Relaxed structures: BiSBr

In BiSBr, every Br atom was replaced by Cl or I. Each began in the structure of BiSBr, and the atoms and the lattice relaxed within its symmetry.

BiSBr (P3m1), relaxed in HSE06+D3 (VASP):
{"group": "P3m1", "cell": {"a": 4.06, "c": 6.421}, "sites": [["Bi", "1a", 0, 0, 0.0032], ["Br", "1c", "2/3", "1/3", 0.7022], ["S", "1b", "1/3", "2/3", 0.2169]]}

BiSBr (P3m1), relaxed in rVV10 (our DFT code):
{"group": "P3m1", "cell": {"a": 4.117, "c": 6.197}, "sites": [["Bi", "1a", 0, 0, 0.0048], ["Br", "1c", "2/3", "1/3", 0.6838], ["S", "1b", "1/3", "2/3", 0.2336]]}

BiSBr (P3m1), relaxed in LDA (Quantum ESPRESSO):
{"group": "P3m1", "cell": {"a": 4.002, "c": 6.035}, "sites": [["Bi", "1a", 0, 0, 0.003], ["Br", "1c", "2/3", "1/3", 0.6828], ["S", "1b", "1/3", "2/3", 0.2363]]}

BiSBr (P3m1), relaxed in vdW-DF3-opt1 (Quantum ESPRESSO):
{"group": "P3m1", "cell": {"a": 4.041, "c": 6.178}, "sites": [["Bi", "1a", 0, 0, 0.0034], ["Br", "1c", "2/3", "1/3", 0.6861], ["S", "1b", "1/3", "2/3", 0.2327]]}

BiSCl (P3m1), relaxed in HSE06+D3 (VASP):
{"group": "P3m1", "cell": {"a": 4.022, "c": 6.152}, "sites": [["Bi", "1a", 0, 0, 0.9933], ["Cl", "1c", "2/3", "1/3", 0.7088], ["S", "1b", "1/3", "2/3", 0.22]]}

BiSCl (P3m1), relaxed in rVV10 (our DFT code):
{"group": "P3m1", "cell": {"a": 4.079, "c": 5.918}, "sites": [["Bi", "1a", 0, 0, 0.9944], ["Cl", "1c", "2/3", "1/3", 0.6905], ["S", "1b", "1/3", "2/3", 0.2373]]}

BiSCl (P3m1), relaxed in LDA (Quantum ESPRESSO):
{"group": "P3m1", "cell": {"a": 3.967, "c": 5.788}, "sites": [["Bi", "1a", 0, 0, 0.9928], ["Cl", "1c", "2/3", "1/3", 0.6899], ["S", "1b", "1/3", "2/3", 0.2394]]}

BiSCl (P3m1), relaxed in vdW-DF3-opt1 (Quantum ESPRESSO):
{"group": "P3m1", "cell": {"a": 4.005, "c": 5.915}, "sites": [["Bi", "1a", 0, 0, 0.9933], ["Cl", "1c", "2/3", "1/3", 0.6926], ["S", "1b", "1/3", "2/3", 0.2363]]}

BiSI (P3m1), relaxed in rVV10 (our DFT code):
{"group": "P3m1", "cell": {"a": 4.204, "c": 6.528}, "sites": [["Bi", "1a", 0, 0, 0.0167], ["I", "1c", "2/3", "1/3", 0.6791], ["S", "1b", "1/3", "2/3", 0.2264]]}

BiSI (P3m1), relaxed in LDA (Quantum ESPRESSO):
{"group": "P3m1", "cell": {"a": 4.085, "c": 6.343}, "sites": [["Bi", "1a", 0, 0, 0.0151], ["I", "1c", "2/3", "1/3", 0.6779], ["S", "1b", "1/3", "2/3", 0.2292]]}

BiSI (P3m1), relaxed in vdW-DF3-opt1 (Quantum ESPRESSO):
{"group": "P3m1", "cell": {"a": 4.128, "c": 6.488}, "sites": [["Bi", "1a", 0, 0, 0.0153], ["I", "1c", "2/3", "1/3", 0.6811], ["S", "1b", "1/3", "2/3", 0.2258]]}

BiSCl (P3m1), held on the lattice of BiSBr, relaxed in HSE06+D3 (VASP):
{"group": "P3m1", "cell": {"a": 4.06, "c": 6.421}, "sites": [["Bi", "1a", 0, 0, 0.9927], ["Cl", "1c", "2/3", "1/3", 0.7219], ["S", "1b", "1/3", "2/3", 0.2076]]}

BiSCl (P3m1), held on the lattice of BiSBr, relaxed in rVV10 (our DFT code):
{"group": "P3m1", "cell": {"a": 4.117, "c": 6.197}, "sites": [["Bi", "1a", 0, 0, 0.9936], ["Cl", "1c", "2/3", "1/3", 0.7044], ["S", "1b", "1/3", "2/3", 0.2242]]}

BiSCl (P3m1), held on the lattice of BiSBr, relaxed in r2SCAN+D3(BJ) (our DFT code):
{"group": "P3m1", "cell": {"a": 4.055, "c": 6.305}, "sites": [["Bi", "1a", 0, 0, 0.9932], ["Cl", "1c", "2/3", "1/3", 0.7137], ["S", "1b", "1/3", "2/3", 0.2153]]}

BiSCl (P3m1), held on the lattice of BiSBr, relaxed in LDA (Quantum ESPRESSO):
{"group": "P3m1", "cell": {"a": 4.002, "c": 6.035}, "sites": [["Bi", "1a", 0, 0, 0.992], ["Cl", "1c", "2/3", "1/3", 0.7037], ["S", "1b", "1/3", "2/3", 0.2265]]}

BiSCl (P3m1), held on the lattice of BiSBr, relaxed in vdW-DF3-opt1 (Quantum ESPRESSO):
{"group": "P3m1", "cell": {"a": 4.041, "c": 6.178}, "sites": [["Bi", "1a", 0, 0, 0.9926], ["Cl", "1c", "2/3", "1/3", 0.7063], ["S", "1b", "1/3", "2/3", 0.2234]]}
